Relaxed structures: ThOs2Si2

A uniaxial stress strained ThOs2Si2 along [001]. Positive strain is tensile. The atoms and the rest of the lattice relaxed, so that the only stress is the imposed one.

ThOs2Si2 (I4/mmm), -1.5% uniaxial strain along [001], relaxed in r2SCAN:
{"group": "I4/mmm", "cell": {"a": 4.241, "c": 9.611}, "sites": [["Os", "4d", 0, 0.5, 0.25], ["Si", "4e", 0, 0, 0.3681], ["Th", "2a", 0, 0, 0]]}

ThOs2Si2 (I4/mmm), -1.5% uniaxial strain along [001], relaxed in PBEsol:
{"group": "I4/mmm", "cell": {"a": 4.206, "c": 9.593}, "sites": [["Os", "4d", 0, 0.5, 0.25], ["Si", "4e", 0, 0, 0.3702], ["Th", "2a", 0, 0, 0]]}

ThOs2Si2 (I4/mmm), +1.5% uniaxial strain along [001], relaxed in r2SCAN:
{"group": "I4/mmm", "cell": {"a": 4.209, "c": 9.904}, "sites": [["Os", "4d", 0, 0.5, 0.25], ["Si", "4e", 0, 0, 0.3673], ["Th", "2a", 0, 0, 0]]}

ThOs2Si2 (I4/mmm), +1.5% uniaxial strain along [001], relaxed in PBEsol:
{"group": "I4/mmm", "cell": {"a": 4.169, "c": 9.885}, "sites": [["Os", "4d", 0, 0.5, 0.25], ["Si", "4e", 0, 0, 0.3704], ["Th", "2a", 0, 0, 0]]}

ThOs2Si2 (I4/mmm), +3% uniaxial strain along [001], relaxed in r2SCAN:
{"group": "I4/mmm", "cell": {"a": 4.193, "c": 10.05}, "sites": [["Os", "4d", 0, 0.5, 0.25], ["Si", "4e", 0, 0, 0.3669], ["Th", "2a", 0, 0, 0]]}

ThOs2Si2 (I4/mmm), +3% uniaxial strain along [001], relaxed in PBEsol:
{"group": "I4/mmm", "cell": {"a": 4.151, "c": 10.031}, "sites": [["Os", "4d", 0, 0.5, 0.25], ["Si", "4e", 0, 0, 0.3704], ["Th", "2a", 0, 0, 0]]}

ThOs2Si2 (I4/mmm), +3% uniaxial strain along [001], other dimensions held, relaxed in r2SCAN:
{"group": "I4/mmm", "cell": {"a": 4.225, "c": 10.05}, "sites": [["Os", "4d", 0, 0.5, 0.25], ["Si", "4e", 0, 0, 0.3656], ["Th", "2a", 0, 0, 0]]}

ThOs2Si2 (I4/mmm), +3% uniaxial strain along [001], other dimensions held, relaxed in PBEsol:
{"group": "I4/mmm", "cell": {"a": 4.188, "c": 10.031}, "sites": [["Os", "4d", 0, 0.5, 0.25], ["Si", "4e", 0, 0, 0.3689], ["Th", "2a", 0, 0, 0]]}
